Relaxed structures: TiAu

In TiAu, one Au atom in 16 was replaced by Pb or Bi. All runs used one cell of 32 atoms, in which the atoms and the lattice relaxed.

Pb substituting for Au in TiAu (P4/nmm), 1 in 16, relaxed in r2SCAN:
{"group": "I4mm", "cell": {"a": 9.442, "c": 12.245}, "sites": [["Au", "2a", 0, 0, 0.945], ["Au", "4b", 0, 0.5, 0.4429], ["Au", "8c", 0.2486, 0.2486, 0.9451], ["Au", "8d", 0, 0.2479, 0.8051], ["Au", "8d", 0, 0.254, 0.3046], ["Pb", "2a", 0, 0, 0.4401], ["Ti", "2a", 0, 0, 0.1879], ["Ti", "2a", 0, 0, 0.6906], ["Ti", "4b", 0, 0.5, 0.195], ["Ti", "8c", 0.2499, 0.2499, 0.6931], ["Ti", "8d", 0, 0.2502, 0.057], ["Ti", "8d", 0, 0.2605, 0.5602]]}

Pb substituting for Au in TiAu (P4/nmm), 1 in 16, relaxed in PBEsol:
{"group": "I4mm", "cell": {"a": 9.387, "c": 12.092}, "sites": [["Au", "2a", 0, 0, 0.9444], ["Au", "4b", 0, 0.5, 0.4426], ["Au", "8c", 0.2487, 0.2487, 0.9445], ["Au", "8d", 0, 0.2483, 0.8055], ["Au", "8d", 0, 0.2539, 0.305], ["Pb", "2a", 0, 0, 0.4408], ["Ti", "2a", 0, 0, 0.1878], ["Ti", "2a", 0, 0, 0.6909], ["Ti", "4b", 0, 0.5, 0.1945], ["Ti", "8c", 0.2499, 0.2499, 0.1929], ["Ti", "8d", 0, 0.2501, 0.057], ["Ti", "8d", 0, 0.2603, 0.5605]]}

Pb substituting for Au in TiAu (P4/nmm), 1 in 16, relaxed in HSE06:
{"group": "I4mm", "cell": {"a": 9.328, "c": 12.441}, "sites": [["Au", "2a", 0, 0, 0.9454], ["Au", "4b", 0, 0.5, 0.4424], ["Au", "8c", 0.2487, 0.2487, 0.945], ["Au", "8d", 0, 0.2476, 0.8056], ["Au", "8d", 0, 0.2536, 0.3048], ["Pb", "2a", 0, 0, 0.4385], ["Ti", "2a", 0, 0, 0.1867], ["Ti", "2a", 0, 0, 0.689], ["Ti", "4b", 0, 0.5, 0.194], ["Ti", "8c", 0.2496, 0.2496, 0.6917], ["Ti", "8d", 0, 0.2506, 0.0585], ["Ti", "8d", 0, 0.2601, 0.5613]]}

Bi substituting for Au in TiAu (P4/nmm), 1 in 16, relaxed in r2SCAN:
{"group": "I4mm", "cell": {"a": 9.469, "c": 12.218}, "sites": [["Au", "2a", 0, 0, 0.9447], ["Au", "4b", 0, 0.5, 0.4431], ["Au", "8c", 0.2468, 0.2468, 0.9446], ["Au", "8d", 0, 0.2479, 0.8046], ["Au", "8d", 0, 0.2567, 0.3047], ["Bi", "2a", 0, 0, 0.4436], ["Ti", "2a", 0, 0, 0.1882], ["Ti", "2a", 0, 0, 0.6906], ["Ti", "4b", 0, 0.5, 0.1948], ["Ti", "8c", 0.2499, 0.2499, 0.6932], ["Ti", "8d", 0, 0.2498, 0.057], ["Ti", "8d", 0, 0.2616, 0.5601]]}

Bi substituting for Au in TiAu (P4/nmm), 1 in 16, relaxed in PBEsol:
{"group": "I4mm", "cell": {"a": 9.412, "c": 12.067}, "sites": [["Au", "2a", 0, 0, 0.9441], ["Au", "4b", 0, 0.5, 0.4429], ["Au", "8c", 0.2471, 0.2471, 0.944], ["Au", "8d", 0, 0.2483, 0.805], ["Au", "8d", 0, 0.2565, 0.3051], ["Bi", "2a", 0, 0, 0.4435], ["Ti", "2a", 0, 0, 0.1881], ["Ti", "2a", 0, 0, 0.6909], ["Ti", "4b", 0, 0.5, 0.1943], ["Ti", "8c", 0.2498, 0.2498, 0.193], ["Ti", "8d", 0, 0.2496, 0.0571], ["Ti", "8d", 0, 0.2614, 0.5605]]}

Bi substituting for Au in TiAu (P4/nmm), 1 in 16, relaxed in HSE06:
{"group": "I4mm", "cell": {"a": 9.356, "c": 12.408}, "sites": [["Au", "2a", 0, 0, 0.9452], ["Au", "4b", 0, 0.5, 0.4425], ["Au", "8c", 0.2468, 0.2468, 0.9446], ["Au", "8d", 0, 0.2475, 0.8051], ["Au", "8d", 0, 0.2559, 0.3052], ["Bi", "2a", 0, 0, 0.4415], ["Ti", "2a", 0, 0, 0.1862], ["Ti", "2a", 0, 0, 0.6889], ["Ti", "4b", 0, 0.5, 0.194], ["Ti", "8c", 0.2497, 0.2497, 0.6918], ["Ti", "8d", 0, 0.2504, 0.0584], ["Ti", "8d", 0, 0.2613, 0.5612]]}
